Relaxed structures: La3CoAl3Sn2

One point defect at a time was put into La3CoAl3Sn2: Al vacancy; Sn vacancy. The perfect cell has 27 atoms. Its lattice was held, and the atoms relaxed.

La3CoAl3Sn2 (P31m), relaxed in r2SCAN:
{"group": "P31m", "cell": {"a": 7.498, "c": 4.504}, "sites": [["Al", "3c", 0, 0.789, 0.5001], ["Co", "1a", 0, 0, 0.9995], ["La", "3c", 0, 0.3815, 0.0001], ["Sn", "2b", "1/3", "2/3", 0.5]]}

La3CoAl3Sn2 (P31m), relaxed in PBEsol:
{"group": "P31m", "cell": {"a": 7.395, "c": 4.458}, "sites": [["Al", "3c", 0, 0.2142, 0.5], ["Co", "1a", 0, 0, 0.0004], ["La", "3c", 0, 0.6173, 0.9999], ["Sn", "2b", "1/3", "2/3", 0.5]]}

A neutral Al vacancy in La3CoAl3Sn2 (P31m), 27-atom cell, relaxed in r2SCAN:
26
Lattice="7.498 0 4.5037 -3.749 6.4935 4.5037 -3.749 -6.4935 4.5037" pbc="T T T"
Al -0.734 -1.391 2.253
Al 1.572 -0.06 2.253
La -2.319 4.016 4.421
Co -3.562 6.17 4.412
La -2.423 -4.075 4.519
La -2.698 0.128 4.454
La 4.741 0.061 4.519
La 1.238 2.401 4.454
La 1.419 -2.458 4.591
Co 0.182 -0.315 4.564
Sn -3.71 -2.016 6.686
Sn 3.601 2.205 6.686
Sn -0.111 -4.319 6.795
Sn 3.796 -2.064 6.795
Al -0.829 -1.324 6.788
Al 1.561 0.056 6.788
Sn -3.754 2.215 6.773
Sn -0.041 4.359 6.773
Al -0.838 1.451 6.922
La 1.407 -2.437 8.998
La -2.921 0.035 9.033
Co -0.027 0.047 9.002
La 1.43 2.548 9.033
Al -0.827 -1.424 11.218
Al 1.647 0.004 11.218
Al -0.745 1.291 11.195

A neutral Al vacancy in La3CoAl3Sn2 (P31m), 27-atom cell, relaxed in PBEsol:
26
Lattice="7.3948 0 4.4584 -3.6974 6.4041 4.4584 -3.6974 -6.4041 4.4584" pbc="T T T"
Al -0.741 -1.377 2.231
Al 1.563 -0.047 2.231
La -2.675 0.122 4.415
La 1.232 2.377 4.415
La -2.286 3.96 4.381
Co -3.523 6.103 4.372
La -2.382 -4.015 4.474
La 1.406 -2.436 4.538
Co 0.17 -0.294 4.523
La 4.668 0.055 4.474
Sn -3.667 -2.014 6.623
Sn 3.578 2.169 6.623
Sn -0.091 -4.258 6.728
Sn 3.733 -2.05 6.728
Al -0.825 -1.337 6.725
Al 1.571 0.045 6.725
Sn -3.703 2.185 6.702
Sn -0.041 4.3 6.702
Al -0.828 1.434 6.843
La 1.394 -2.415 8.913
La -2.89 0.033 8.935
Co -0.022 0.038 8.913
La 1.416 2.519 8.935
Al -0.828 -1.404 11.097
Al 1.63 0.014 11.097
Al -0.766 1.327 11.075

A neutral Sn vacancy in La3CoAl3Sn2 (P31m), 27-atom cell, relaxed in r2SCAN:
{"group": "R3", "cell": {"a": 12.987, "c": 13.511}, "sites": [["Al", "9b", 0.1373, 0.3961, 0.8352], ["Al", "9b", 0.1395, 0.4052, 0.1655], ["Al", "9b", 0.1429, 0.4059, 0.4989], ["Co", "9b", 0.0066, 0.334, 0.3333], ["La", "9b", 0.0788, 0.8749, 0.666], ["La", "9b", 0.0792, 0.8768, 0.0082], ["La", "9b", 0.0806, 0.8748, 0.3262], ["Sn", "3a", 0, 0, 0.494], ["Sn", "3a", 0, 0, 0.8379], ["Sn", "9b", 0.0067, 0.6692, 0.5003]]}

A neutral Sn vacancy in La3CoAl3Sn2 (P31m), 27-atom cell, relaxed in PBEsol:
{"group": "R3", "cell": {"a": 12.808, "c": 13.375}, "sites": [["Al", "9b", 0.1389, 0.3973, 0.8357], ["Al", "9b", 0.1429, 0.4061, 0.165], ["Al", "9b", 0.1442, 0.4062, 0.4992], ["Co", "9b", 0.0007, 0.3385, 0], ["La", "9b", 0.0774, 0.8767, 0.0081], ["La", "9b", 0.0788, 0.8745, 0.3264], ["La", "9b", 0.079, 0.875, 0.666], ["Sn", "3a", 0, 0, 0.4952], ["Sn", "3a", 0, 0, 0.8367], ["Sn", "9b", 0.0067, 0.6699, 0.5002]]}
